Relaxed structures from a DFT study of Ir on Si's site in SiO2 (P3221)

They can include metastable forms and reference structures, such as a clean host or a free molecule. Learned potentials proposed many of the starting structures, and made any amorphous part.

A periodic cell (IrO48Si23, charge -3), relaxed in r2SCAN:
72
Lattice="-4.9196 -8.521 0 -9.8392 0 0 0 0 -10.8317" pbc="T T T"
Si -8.64 -6.349 -10.803
Si -5.936 -2.054 -10.777
O -9.352 -2.429 -10.391
O -4.465 -1.732 -10.192
O -12.093 -6.009 -10.053
O -7.448 -5.495 -10.121
O -4.911 -6.067 -9.881
O -2.099 -2.803 -9.829
O -9.68 -6.925 -9.713
O -6.893 -2.605 -9.618
Si -6.291 -5.943 -9.051
Si -3.406 -2.227 -9.057
Si -8.4 -2.249 -9.027
Si -11.087 -6.642 -8.949
O -6.733 -7.387 -8.598
O -11.729 -8.014 -8.418
O -8.896 -3.574 -8.164
O -4.071 -3.43 -8.215
O -3.08 -1.037 -8.067
Ir -8.574 -0.249 -8.008
O -10.792 -5.459 -7.882
O -6.191 -4.849 -7.858
O -0.511 -0.715 -7.914
Si -6.956 -8.493 -7.371
Si -9.892 -4.323 -7.157
Si -5.171 -3.839 -7.093
O -4.196 -6.925 -6.993
O -8.049 -7.438 -6.611
O -10.888 -3.248 -6.461
O -5.948 -2.513 -6.526
O -9.007 -5.035 -6.015
O -4.417 -4.595 -5.871
O -1.662 -0.677 -5.87
Si -3.871 -6.154 -5.665
Si -8.461 -6.451 -5.443
Si -10.908 -2.065 -5.353
O -12.168 -6.161 -5.171
Si -6 -1.547 -5.177
O -6.515 -0.041 -5.207
O -9.421 -1.88 -4.742
O -4.447 -1.566 -4.679
O -9.565 -7.078 -4.462
O -7.176 -6.061 -4.54
O -4.653 -6.739 -4.326
Si -11.176 -6.983 -4.155
O -2.032 -2.545 -4.136
O -6.922 -2.418 -4.112
Si -3.5 -2.22 -3.576
Si -6.036 -6.571 -3.546
Si -8.433 -2.329 -3.545
O -10.953 -5.491 -3.157
O -4.189 -3.59 -3.108
O -8.91 -3.754 -2.96
O -6.434 -7.97 -2.841
O -11.688 -7.813 -2.822
O -5.905 -5.465 -2.367
O -8.508 -1.219 -2.354
O -3.388 -1.213 -2.306
Si -10.11 -4.57 -2.194
Si -4.923 -4.289 -1.876
Si -2.348 -0.16 -1.655
Si -7.586 -0.058 -1.697
O -10.985 -3.439 -1.393
O -5.801 -3.219 -1.065
O -9.393 -5.415 -1.017
O -3.739 -4.921 -0.992
O -13.468 -7.565 -0.862
O -8.056 -7.6 -0.793
O -1.343 -0.936 -0.679
O -6.533 -0.734 -0.661
Si -10.842 -2.424 -0.138
Si -3.636 -6.186 0

A periodic cell (IrO48Si23, charge -2, atomic moments summing to 0.9 μB), relaxed in r2SCAN:
72
Lattice="-4.9196 -8.521 0 -9.8392 0 0 0 0 -10.8317" pbc="T T T"
Si -13.406 -6.281 -10.777
Si -6.133 -2.086 -10.765
O -9.449 -1.889 -10.321
O -7.016 -5.928 -10.21
O -4.644 -1.863 -10.164
O -11.959 -6.067 -10.124
O -4.622 -6.74 -9.658
O -9.459 -6.649 -9.668
O -7.147 -2.645 -9.671
O -2.14 -2.524 -9.731
Si -10.928 -6.624 -8.971
Si -6.061 -6.458 -9.001
Si -3.579 -2.297 -9.035
Si -8.599 -2.188 -8.91
O -11.203 -8.091 -8.477
O -6.669 -7.82 -8.409
O -9.063 -3.681 -8.354
O -4.024 -3.681 -8.338
O -9.526 -1.161 -7.903
O -3.502 -1.149 -7.909
O -10.901 -5.481 -7.811
O -5.982 -5.336 -7.845
Ir -7.771 -0.484 -7.5
Si -7.534 -8.507 -7.238
Si -9.999 -4.293 -7.204
Si -5.005 -4.238 -7.167
O -13.716 -7.324 -6.664
O -8.446 -7.348 -6.586
O -5.903 -3.048 -6.577
O -10.985 -3.192 -6.534
O -6.292 -0.425 -6.103
O -9.064 -4.869 -5.998
O -4.131 -4.834 -5.953
O -1.773 -0.641 -6.026
Si -3.658 -6.332 -5.476
Si -6.004 -1.855 -5.479
Si -8.523 -6.264 -5.402
Si -1.183 -2.014 -5.431
O -12.003 -6.144 -4.836
O -9.575 -1.736 -4.788
O -7.061 -6.025 -4.747
O -4.575 -1.756 -4.707
O -7.072 -2.381 -4.353
O -9.505 -6.795 -4.233
O -4.575 -6.734 -4.168
O -2.131 -2.516 -4.207
Si -10.996 -6.554 -3.661
Si -8.512 -2.206 -3.677
Si -6.048 -6.534 -3.591
Si -3.59 -2.283 -3.567
O -6.593 -7.925 -2.974
O -8.995 -3.604 -3.019
O -11.453 -7.893 -2.886
O -4.121 -3.665 -2.928
O -10.916 -5.356 -2.564
O -8.461 -1.102 -2.494
O -5.999 -5.441 -2.395
O -3.515 -1.175 -2.383
Si -9.967 -4.24 -1.892
Si -5.049 -4.296 -1.767
Si -7.507 -0.021 -1.774
Si -2.576 -0.012 -1.781
O -10.931 -3.121 -1.246
O -13.354 -7.402 -1.114
O -8.399 -7.371 -1.131
O -6.005 -3.171 -1.141
O -9.028 -4.88 -0.748
O -4.075 -4.902 -0.626
O -6.61 -0.704 -0.627
O -1.616 -0.624 -0.641
Si -8.476 -6.199 -0.01
Si -10.933 -2.034 -0.035

A periodic cell (IrO48Si23, charge -2, atomic moments summing to 0.9 μB), relaxed in r2SCAN:
72
Lattice="-4.9196 -8.521 0 -9.8392 0 0 0 0 -10.8317" pbc="T T T"
Si -13.337 -6.23 -10.763
Si -10.945 -1.952 -10.781
Si -8.646 -6.294 -10.72
Si -6.178 -2.046 -10.699
O -7.178 -5.995 -10.134
O -4.643 -1.867 -10.147
O -9.508 -1.766 -10.103
O -11.958 -5.972 -9.99
O -7.225 -2.937 -9.797
O -4.679 -6.554 -9.717
O -2.15 -2.437 -9.651
O -9.593 -6.8 -9.519
O -6.706 -0.618 -9.498
Si -6.1 -6.381 -9.002
Si -8.564 -2.519 -8.973
Si -3.604 -2.228 -8.991
Si -11.058 -6.636 -8.763
O -9.304 -3.924 -8.583
O -6.538 -7.787 -8.332
O -4.032 -3.599 -8.26
Ir -12.132 -8.494 -7.891
O -6.059 -5.227 -7.869
O -3.526 -1.033 -7.894
O -10.994 -5.515 -7.585
O -8.402 -1.739 -7.611
Si -7.51 -8.43 -7.218
Si -10.05 -4.283 -7.203
Si -5.066 -4.166 -7.148
O -13.374 -7.326 -6.782
O -8.417 -7.268 -6.563
O -10.981 -3.093 -6.63
O -5.898 -2.937 -6.536
O -4.247 -4.902 -5.982
O -9.012 -4.752 -6.034
O -1.704 -0.578 -6.048
O -6.576 -0.328 -6.005
Si -13.472 -6.352 -5.542
Si -1.223 -1.996 -5.451
Si -8.518 -6.153 -5.397
Si -6.118 -1.751 -5.446
O -12.073 -5.979 -4.801
O -7.076 -5.943 -4.705
O -9.65 -1.836 -4.735
O -4.688 -1.548 -4.676
O -4.648 -6.899 -4.364
O -9.56 -6.656 -4.271
O -2.276 -2.491 -4.331
O -7.116 -2.349 -4.296
Si -11.042 -6.428 -3.665
Si -6.03 -6.547 -3.619
Si -8.561 -2.184 -3.619
Si -3.684 -2.196 -3.603
O -6.668 -7.875 -2.952
O -4.226 -3.585 -3.014
O -11.528 -7.777 -2.949
O -8.942 -3.56 -2.847
O -10.953 -5.245 -2.561
O -8.602 -0.959 -2.565
O -5.839 -5.501 -2.41
O -3.485 -1.178 -2.363
Si -4.98 -4.286 -1.766
Si -9.989 -4.21 -1.792
Si -7.501 -0.02 -1.843
Si -7.529 -8.507 -1.737
O -10.897 -3.045 -1.146
O -13.23 -7.474 -0.954
O -8.512 -7.43 -1.048
O -5.915 -3.3 -0.969
O -6.508 -0.943 -1.028
O -3.849 -4.906 -0.781
O -9.192 -4.968 -0.621
O -1.607 -0.556 -0.602

A periodic cell (IrO48Si23, charge +2, atomic moments summing to 0.9 μB), relaxed in r2SCAN:
72
Lattice="-4.9196 -8.521 0 -9.8392 0 0 0 0 -10.8317" pbc="T T T"
Si -6.085 -1.974 -10.809
O -9.551 -1.876 -10.317
O -11.98 -6.055 -10.227
O -6.976 -5.942 -10.246
O -4.631 -1.722 -10.178
O -9.423 -6.602 -9.68
O -2.164 -2.502 -9.688
O -4.564 -6.789 -9.633
O -7.074 -2.343 -9.522
Si -10.886 -6.362 -9.124
Si -8.633 -2.41 -9.145
Si -6.049 -6.506 -9.041
Si -3.613 -2.244 -9.032
O -11.214 -7.948 -8.533
O -6.614 -7.88 -8.419
O -9.081 -3.723 -8.376
O -4.144 -3.63 -8.401
O -6.006 -5.393 -7.86
O -8.851 -1.192 -7.914
O -3.553 -1.137 -7.856
O -10.981 -5.418 -7.837
Ir -7.457 -0.163 -7.393
Si -7.529 -8.502 -7.236
Si -10.032 -4.279 -7.162
Si -5.066 -4.249 -7.242
O -13.384 -7.26 -6.718
O -8.487 -7.368 -6.599
O -10.949 -3.103 -6.576
O -5.993 -3.061 -6.592
O -4.121 -4.866 -6.066
O -1.659 -0.587 -6.074
O -9.097 -4.894 -6.016
O -6.717 -0.601 -5.758
Si -8.522 -6.277 -5.403
Si -13.409 -6.201 -5.364
Si -1.152 -1.967 -5.413
Si -6.031 -2.11 -5.297
O -11.932 -6.054 -4.787
O -7.049 -6.019 -4.802
O -4.583 -1.762 -4.75
O -9.491 -1.749 -4.836
O -4.591 -6.796 -4.29
O -9.497 -6.819 -4.231
O -7.075 -2.581 -4.191
O -2.125 -2.454 -4.216
Si -10.952 -6.583 -3.584
Si -6.058 -6.523 -3.629
Si -8.569 -2.283 -3.614
Si -3.576 -2.23 -3.552
O -11.528 -7.963 -2.987
O -6.565 -7.909 -2.993
O -9.145 -3.665 -3.04
O -4.148 -3.591 -2.912
O -5.971 -5.4 -2.472
O -10.915 -5.485 -2.405
O -8.499 -1.175 -2.446
O -3.566 -1.085 -2.423
Si -7.519 -8.469 -1.816
Si -10.033 -4.262 -1.835
Si -5.088 -4.248 -1.769
Si -7.568 -0.018 -1.819
O -13.408 -7.369 -1.197
O -8.422 -7.28 -1.203
O -11.026 -3.136 -1.237
O -6.069 -3.155 -1.075
O -9.028 -4.765 -0.656
O -4.153 -4.869 -0.605
O -6.656 -0.617 -0.619
O -1.688 -0.59 -0.642
Si -8.435 -6.146 -0.065
Si -1.226 -2.018 -0.076
Si -3.629 -6.268 -0.021

A periodic cell (IrO48Si23, charge +2, atomic moments summing to 0.9 μB), relaxed in r2SCAN:
72
Lattice="-4.9196 -8.521 0 -9.8392 0 0 0 0 -10.8317" pbc="T T T"
Si -3.684 -6.302 -10.794
O -9.576 -1.861 -10.314
O -7.085 -5.933 -10.215
O -4.653 -1.717 -10.159
O -12.062 -6.136 -10.112
O -9.515 -6.696 -9.687
O -2.187 -2.5 -9.663
O -4.678 -6.804 -9.626
O -7.091 -2.485 -9.628
Si -8.625 -2.453 -9.193
Si -10.95 -6.48 -9.038
Si -6.146 -6.497 -9.026
Si -3.643 -2.253 -9.014
O -11.238 -8.077 -8.455
O -6.7 -7.871 -8.397
O -9.11 -3.739 -8.4
O -4.19 -3.644 -8.4
O -8.791 -1.187 -7.988
O -10.953 -5.486 -7.786
O -6.083 -5.377 -7.847
O -3.576 -1.175 -7.81
Si -10.019 -4.311 -7.167
Si -5.129 -4.238 -7.244
Ir -7.489 -0.229 -7.217
Si -2.639 -0.01 -7.2
O -13.227 -7.126 -6.791
O -10.938 -3.138 -6.566
O -6.032 -3.023 -6.59
O -8.514 -7.425 -6.517
O -1.62 -0.611 -6.088
O -9.048 -4.895 -6.031
O -4.203 -4.851 -6.049
O -6.5 -0.558 -5.71
Si -8.534 -6.281 -5.373
Si -3.607 -6.179 -5.377
Si -10.931 -1.983 -5.427
Si -5.961 -2.131 -5.247
O -9.395 -1.767 -4.91
O -11.985 -6.012 -4.761
O -7.063 -6.029 -4.768
O -4.485 -1.891 -4.739
O -4.615 -6.862 -4.344
O -9.538 -6.764 -4.202
O -2.005 -2.434 -4.171
O -7.023 -2.566 -4.145
Si -10.995 -6.536 -3.565
Si -6.043 -6.539 -3.624
Si -8.538 -2.277 -3.614
Si -3.471 -2.274 -3.517
O -11.553 -7.918 -2.956
O -9.144 -3.634 -3.009
O -6.557 -7.901 -2.948
O -3.981 -3.651 -2.865
O -5.888 -5.394 -2.5
O -8.518 -1.14 -2.476
O -10.974 -5.42 -2.406
O -3.544 -1.095 -2.426
Si -7.54 -8.455 -1.794
Si -5.008 -4.262 -1.77
Si -10.071 -4.223 -1.822
Si -7.59 -0.005 -1.802
O -13.445 -7.381 -1.158
O -8.472 -7.27 -1.218
O -11.056 -3.083 -1.237
O -5.988 -3.123 -1.161
O -9.119 -4.773 -0.621
O -6.682 -0.637 -0.619
O -1.739 -0.559 -0.588
O -4.156 -4.883 -0.547
Si -8.534 -6.168 -0.045
Si -6.08 -1.998 -0.011
Si -1.259 -1.993 -0.05

A periodic cell (IrO48Si23, charge -4, atomic moments summing to 0.9 μB), relaxed in r2SCAN:
72
Lattice="-4.9196 -8.521 0 -9.8392 0 0 0 0 -10.8317" pbc="T T T"
Si -8.554 -6.371 -10.772
Si -5.951 -2.004 -10.734
O -9.416 -2.037 -10.351
O -11.889 -5.997 -10.134
O -7.147 -5.926 -10.143
O -4.504 -1.707 -10.075
O -4.651 -6.429 -9.878
O -9.539 -6.942 -9.654
O -2.09 -2.678 -9.748
O -7.004 -2.591 -9.698
Si -6.024 -6.357 -9.041
Si -3.426 -2.208 -8.961
Si -11.008 -6.735 -8.938
Si -8.452 -2.186 -8.942
O -11.595 -8.117 -8.514
O -6.373 -7.794 -8.49
O -9.004 -3.686 -8.411
O -4.009 -3.536 -8.253
O -5.961 -5.205 -7.911
O -3.107 -1.067 -7.917
O -10.775 -5.559 -7.823
Ir -8.449 -0.375 -7.678
Si -9.918 -4.311 -7.237
Si -5.065 -4.092 -7.155
Si -2.051 -0.056 -7.106
O -13.662 -6.924 -6.902
O -0.504 -0.816 -6.86
O -7.924 -7.223 -6.702
O -6.047 -2.93 -6.659
O -10.894 -3.238 -6.552
O -8.943 -4.894 -6.059
O -4.269 -4.643 -5.856
O -6.897 -0.502 -5.852
Si -3.693 -6.16 -5.558
Si -8.398 -6.305 -5.495
Si -1.115 -1.907 -5.534
O -2.275 -0.7 -5.527
Si -6.188 -1.83 -5.446
O -12.05 -6.055 -4.883
O -4.673 -1.712 -4.83
O -9.588 -1.823 -4.617
O -9.564 -6.936 -4.546
O -7.146 -5.981 -4.517
O -4.604 -6.723 -4.299
O -2.082 -2.727 -4.345
O -7.037 -2.606 -4.246
Si -10.981 -6.623 -3.841
Si -3.517 -2.224 -3.835
Si -8.473 -2.308 -3.597
Si -5.986 -6.487 -3.532
O -4.135 -3.539 -3.088
O -11.445 -7.932 -3.007
O -8.887 -3.7 -2.873
O -6.383 -7.864 -2.804
O -10.8 -5.478 -2.7
O -3.396 -1.103 -2.633
O -5.839 -5.384 -2.357
O -8.351 -1.187 -2.414
Si -9.959 -4.38 -1.891
Si -4.868 -4.198 -1.851
Si -2.492 -0.076 -1.81
Si -7.4 -0.042 -1.807
O -10.947 -3.267 -1.277
O -8.353 -7.499 -1.095
O -13.223 -7.41 -1.122
O -5.758 -3.134 -1.053
O -3.745 -4.824 -0.869
O -9.175 -5.08 -0.675
O -1.619 -0.799 -0.67
O -6.421 -0.659 -0.683
Si -13.283 -6.186 -0.053
Si -10.898 -2.191 -0.058

A periodic cell (IrO108Si53, charge -4, atomic moments summing to 0.9 μB), relaxed in r2SCAN:
162
Lattice="7.3794 -4.2605 -10.8317 0 8.521 -10.8317 7.3794 4.2605 10.8317" pbc="T T T"
O 6.756 3.513 -17.71
Si 6.211 2.451 -16.349
O 7.609 2.636 -15.508
O 7.706 6.097 -15.06
Si 8.644 2.043 -14.467
Si 11.066 6.303 -14.504
Si 6.271 6.286 -14.384
O 8.086 0.65 -13.851
O 10.573 4.947 -13.788
O 5.814 4.897 -13.718
O 11.191 7.421 -13.319
O 8.784 3.094 -13.218
O 6.341 7.383 -13.187
Si 7.24 -0.008 -12.669
Si 4.818 4.233 -12.645
Si 9.692 4.274 -12.626
O 3.865 5.351 -11.992
O 6.297 1.061 -11.912
O 8.774 5.4 -11.915
O 8.302 -0.615 -11.62
O 5.729 3.593 -11.464
O 10.67 3.665 -11.481
O 3.294 7.83 -11.502
O 13.097 7.846 -11.496
O 8.229 7.922 -11.423
Si 6.227 2.221 -10.799
Si 3.753 6.451 -10.792
Si 8.734 6.533 -10.762
O 5.246 6.703 -10.196
O 7.684 2.458 -10.149
O 10.183 6.776 -10.114
O 7.629 -2.29 -9.758
O 12.645 5.918 -9.76
O 10.167 1.78 -9.672
O 2.765 5.906 -9.672
O 5.205 1.779 -9.631
O 7.704 6.036 -9.617
Si 6.216 -2.127 -9.014
Si 3.748 2.033 -8.993
Si 8.721 2.004 -8.998
Si 6.223 6.251 -9.001
Si 11.279 6.305 -8.995
Si 1.331 6.4 -8.931
O 3.091 8.963 -8.528
O 13.079 9.256 -8.512
O 8.182 9.111 -8.374
O 8.247 0.649 -8.285
O 5.709 4.875 -8.336
O 10.707 4.925 -8.346
O 6.269 -0.983 -7.859
O 8.803 3.174 -7.895
O 11.483 7.423 -7.895
O 3.815 3.149 -7.832
O 6.301 7.375 -7.846
Ir 1.32 8.216 -7.675
Si 4.694 4.349 -7.18
Si 9.741 4.301 -7.227
Si 7.239 8.508 -7.203
Si 7.219 0.099 -7.148
Si 12.549 8.467 -7.114
O 8.476 -2.612 -6.841
O 6.255 1.328 -6.676
O 11.55 9.811 -6.704
O 11.194 1.122 -6.601
O 8.762 5.416 -6.607
O 3.758 5.498 -6.611
O 6.33 9.679 -6.584
O 13.615 5.342 -6.487
O 0.799 3.633 -6.096
O 10.621 3.628 -6.052
O 3.279 -0.605 -6.016
O 5.607 3.743 -5.973
O 8.172 7.896 -6.034
O 2.972 8.026 -5.92
O 8.01 -0.336 -5.807
Si 3.859 -2.032 -5.464
Si 8.603 -1.861 -5.49
Si 3.58 6.674 -5.458
O 12.355 7.828 -5.538
Si 11.131 2.233 -5.43
Si 1.297 2.271 -5.436
Si 6.183 2.344 -5.426
Si 8.672 6.492 -5.399
O 10.079 -1.655 -4.802
O 12.576 2.439 -4.756
O 2.761 2.471 -4.787
O 7.646 2.546 -4.773
O 5.105 6.753 -4.793
O 10.088 6.633 -4.696
O 5.187 -1.689 -4.611
O 10.117 10.19 -4.415
O 5.219 1.769 -4.257
O 10.102 1.753 -4.277
O 7.583 5.969 -4.33
O 5.158 10.3 -4.291
O 2.709 5.947 -4.25
O 12.722 5.854 -4.231
Si 6.129 6.243 -3.681
Si 11.28 6.216 -3.672
Si 8.722 10.472 -3.668
Si 3.756 1.991 -3.614
Si 8.655 2.026 -3.622
Si 13.605 1.981 -3.604
O 3.266 0.613 -2.951
O 13.125 0.582 -2.967
O 5.683 4.861 -2.959
O 8.204 9.091 -3.006
O 8.151 0.68 -2.903
O 10.698 4.87 -2.935
O 3.81 3.112 -2.451
O 8.745 3.176 -2.493
O 6.286 7.356 -2.512
O 11.295 7.362 -2.505
O 8.838 11.595 -2.51
O 13.671 3.081 -2.425
Si 7.219 8.497 -1.865
Si 2.345 -0.047 -1.79
Si 12.172 -0.022 -1.804
Si 4.748 4.248 -1.796
Si 9.702 4.293 -1.828
Si 7.258 0.015 -1.733
O 6.261 9.65 -1.292
O 3.833 5.409 -1.16
O 8.758 5.427 -1.175
O 1.407 1.086 -1.129
O 6.307 1.133 -1.076
O 11.295 1.165 -1.146
O 8.112 7.882 -0.664
O 5.656 3.609 -0.62
O 10.561 3.635 -0.637
Si 6.295 10.716 -0.054
Si 1.36 2.287 -0.027
Si 11.155 2.288 0.013
Si 3.788 6.537 -0.008
Si 8.672 6.532 0.002
Si 6.158 2.244 0.093
O 7.779 10.857 0.481
O 2.796 2.541 0.64
O 5.248 6.757 0.634
O 7.619 2.524 0.736
O 12.557 2.679 0.673
O 10.128 6.768 0.657
O 10.103 1.744 1.111
O 5.171 1.714 1.229
O 7.682 6 1.167
Si 8.687 1.984 1.824
Si 6.227 6.26 1.827
Si 3.646 1.831 1.87
O 5.667 4.869 2.43
O 8.122 9.167 2.428
O 10.608 4.905 2.475
O 3.824 3.037 2.987
O 8.811 3.077 3.007
O 6.299 7.366 2.987
Si 4.729 4.208 3.581
Si 7.211 8.583 3.609
Si 9.718 4.246 3.652
O 8.74 5.37 4.269
O 5.707 3.656 4.754
Si 6.195 2.267 5.411
O 7.642 2.493 6.086
O 7.681 6.033 6.572

A periodic cell (IrO48Si23, charge -4, atomic moments summing to 0.9 μB), relaxed in r2SCAN:
72
Lattice="-4.9196 -8.521 0 -9.8392 0 0 0 0 -10.8317" pbc="T T T"
Si -8.51 -6.432 -10.695
Si -11.057 -2.184 -10.685
O -7.237 -2.948 -10.317
O -7.011 -6.225 -10.215
O -11.906 -5.853 -10.188
O -9.656 -1.989 -9.956
O -4.709 -5.954 -9.905
O -4.79 -1.849 -9.887
O -2.338 -2.563 -9.59
O -9.556 -6.566 -9.478
Si -8.283 -2.425 -9.177
Si -5.904 -6.664 -8.948
Si -11.025 -6.212 -8.844
Si -3.719 -2.333 -8.786
O -7.005 -7.899 -8.54
O -7.624 -1.246 -8.414
O -4.659 -7.678 -8.34
O -8.571 -3.78 -8.323
O -4.21 -3.708 -8.138
O -10.904 -4.796 -8.008
O -11.571 -7.318 -7.909
O -6.174 -5.467 -7.814
O -3.559 -1.247 -7.614
Si -7.602 -8.475 -7.181
Si -9.744 -4 -7.238
Si -5.214 -4.411 -7.067
Ir -13.243 -8.324 -7.01
O -10.236 -2.55 -6.769
O -8.572 -7.377 -6.497
O -6.069 -3.242 -6.346
O -1.559 -0.299 -6.079
O -4.301 -5.201 -6.015
O -9.165 -4.858 -5.98
Si -9.969 -1.107 -6.005
O -6.923 -0.655 -5.835
Si -13.592 -6.658 -5.486
Si -8.646 -6.254 -5.361
Si -6.208 -1.965 -5.319
O -4.741 -1.582 -4.762
O -12.188 -6.205 -4.729
O -7.208 -6.028 -4.654
O -2.145 -2.458 -4.536
O -9.504 -1.475 -4.483
O -4.761 -6.955 -4.18
O -9.653 -6.773 -4.212
O -7.119 -2.576 -4.076
Si -3.517 -2.25 -3.879
Si -11.136 -6.59 -3.607
Si -6.159 -6.539 -3.525
O -4.186 -3.679 -3.399
Si -8.562 -2.227 -3.447
O -9.169 -3.619 -2.891
O -11.574 -7.948 -2.849
O -6.766 -7.796 -2.735
O -11.02 -5.44 -2.476
O -3.513 -1.293 -2.493
O -5.952 -5.351 -2.443
O -8.426 -1.244 -2.153
Si -4.849 -4.225 -2.07
Si -10.017 -4.404 -1.764
Si -2.691 -0.177 -1.698
Si -7.499 -0.038 -1.622
O -5.548 -2.993 -1.323
O -3.695 -4.846 -1.132
O -13.336 -7.442 -0.921
O -10.925 -3.376 -0.929
O -8.609 -7.749 -0.843
O -8.988 -5.181 -0.803
O -1.643 -0.849 -0.652
O -6.458 -0.637 -0.555
Si -3.495 -6.048 -0.066
Si -6.004 -2.109 -0.069

A periodic cell (IrO108Si53, charge -4, atomic moments summing to 0.9 μB), relaxed in r2SCAN:
162
Lattice="7.3794 -4.2605 -10.8317 0 8.521 -10.8317 7.3794 4.2605 10.8317" pbc="T T T"
O 7.656 5.003 -19.254
Ir 8.973 4.498 -17.932
O 7.014 1.727 -17.636
Si 7.3 3.223 -16.943
O 5.807 3.906 -16.947
Si 8.738 6.241 -16.47
O 7.727 2.929 -15.408
O 7.725 6.075 -15.163
Si 6.288 6.177 -14.502
Si 11.11 6.185 -14.48
Si 8.645 2.104 -14.42
O 7.943 0.721 -14.02
O 5.914 4.714 -13.94
O 10.621 4.837 -13.73
O 6.326 7.263 -13.274
O 11.217 7.346 -13.337
O 8.835 2.998 -13.065
Si 4.912 4.16 -12.804
Si 7.308 0.028 -12.727
Si 9.742 4.214 -12.537
O 4.159 5.504 -12.327
O 8.603 -0.508 -11.918
O 8.811 5.362 -11.893
O 6.442 1.038 -11.819
O 3.279 7.846 -11.555
O 5.774 3.587 -11.547
O 13.109 7.793 -11.516
O 10.723 3.655 -11.379
O 8.149 7.852 -11.441
Si 3.814 6.409 -11.048
Si 6.29 2.262 -10.795
Si 8.66 6.488 -10.752
Si 11.188 2.264 -10.711
O 2.687 5.556 -10.303
O 7.709 2.618 -10.105
O 5.127 6.691 -10.146
O 10.066 6.782 -10.024
O 7.688 -1.728 -9.884
O 7.599 5.978 -9.653
O 5.266 1.838 -9.616
O 10.128 1.8 -9.589
O 12.53 6.03 -9.626
Si 1.55 6.071 -9.255
Si 6.456 -2.422 -8.966
Si 3.792 2.037 -9.007
Si 6.154 6.263 -8.987
Si 8.665 2.023 -8.944
Si 11.112 6.249 -8.905
O 12.668 9.193 -8.537
O 8.079 0.656 -8.376
O 8.202 9.162 -8.363
O 10.593 4.826 -8.332
O 5.68 4.904 -8.268
O 2.171 7.153 -8.341
O 3.295 9.581 -8.093
O 6.302 7.426 -7.883
O 6.251 -1.232 -7.807
O 3.812 3.132 -7.821
O 8.739 3.097 -7.735
O 11.184 7.273 -7.67
Si 7.247 -0.124 -7.215
Si 7.239 8.551 -7.216
Si 12.073 8.561 -7.207
Si 4.728 4.267 -7.125
Si 9.657 4.276 -7.133
O 8.706 5.448 -6.576
O 6.33 9.718 -6.592
O 6.355 1.018 -6.453
O 11.16 1.256 -6.486
O 3.803 5.383 -6.462
O 11.054 9.6 -6.478
O 8.307 -0.768 -6.198
O 3.238 -0.626 -6.053
O 0.812 3.71 -6.054
O 5.687 3.555 -6.028
O 8.153 7.93 -6.037
O 10.555 3.713 -5.918
O 3.032 7.989 -5.871
Si 3.712 -2.018 -5.371
Si 6.227 2.188 -5.362
Si 1.308 2.328 -5.414
Si 8.689 6.55 -5.376
Si 3.631 6.618 -5.397
Si 11.114 2.341 -5.293
O 10.15 -1.887 -4.835
O 2.764 2.556 -4.751
O 5.141 6.818 -4.784
O 5.165 -1.812 -4.716
O 7.652 2.5 -4.664
O 12.584 2.515 -4.679
O 10.119 6.739 -4.719
O 7.607 6.05 -4.278
O 5.192 1.713 -4.207
O 12.598 5.68 -4.188
O 2.724 5.991 -4.183
O 5.229 10.19 -4.22
O 10.051 10.364 -4.201
O 10.126 1.81 -4.13
Si 6.143 6.281 -3.656
Si 3.737 2.015 -3.581
Si 13.618 2.011 -3.554
Si 11.231 6.115 -3.642
Si 8.589 10.589 -3.585
Si 8.654 1.985 -3.5
O 3.144 0.652 -2.967
O 5.641 4.891 -3.003
O 8.037 9.203 -2.973
O 8.143 0.562 -2.943
O 13.104 0.601 -2.949
O 10.369 4.904 -2.9
O 11.256 7.323 -2.484
O 6.231 7.356 -2.452
O 3.848 3.119 -2.411
O 8.651 11.686 -2.403
O 8.679 3.032 -2.274
O 13.738 3.06 -2.343
Si 7.213 -0.086 -1.793
Si 12.159 -0.062 -1.809
Si 2.263 0.013 -1.763
Si 4.798 4.258 -1.779
Si 7.179 8.482 -1.809
Si 9.647 4.194 -1.678
O 11.218 1.047 -1.116
O 6.274 1.057 -1.138
O 6.209 9.526 -1.068
O 1.37 1.131 -1.049
O 3.942 5.399 -1.029
O 8.693 5.23 -0.876
O 8.199 7.811 -0.759
O 5.815 3.604 -0.712
O 10.706 3.557 -0.634
Si 1.46 2.473 -0.117
Si 6.275 2.226 -0.006
Si 11.275 2.192 0.052
Si 8.704 6.532 0.076
Si 6.204 10.699 0.053
O 2.951 2.575 0.482
O 7.761 2.448 0.59
O 12.738 2.368 0.624
O 10.198 6.765 0.631
O 7.66 10.844 0.67
O 5.232 6.782 0.823
O 5.314 1.833 1.208
O 10.202 1.767 1.204
O 7.728 6.271 1.334
Si 8.739 2.008 1.799
Si 3.82 2.179 1.815
Si 6.295 6.554 2.015
O 8.49 8.938 2.318
O 10.65 4.908 2.461
O 3.977 3.599 2.615
O 8.755 3.171 2.935
O 5.957 5.245 2.875
O 6.281 7.839 2.999
Si 9.706 4.286 3.616
Si 7.482 8.793 3.572
Si 4.792 4.457 3.668
O 8.796 5.445 4.274
O 5.524 3.612 4.835
Si 6.154 2.26 5.431
O 7.605 2.59 6.074
O 7.674 6.061 6.564
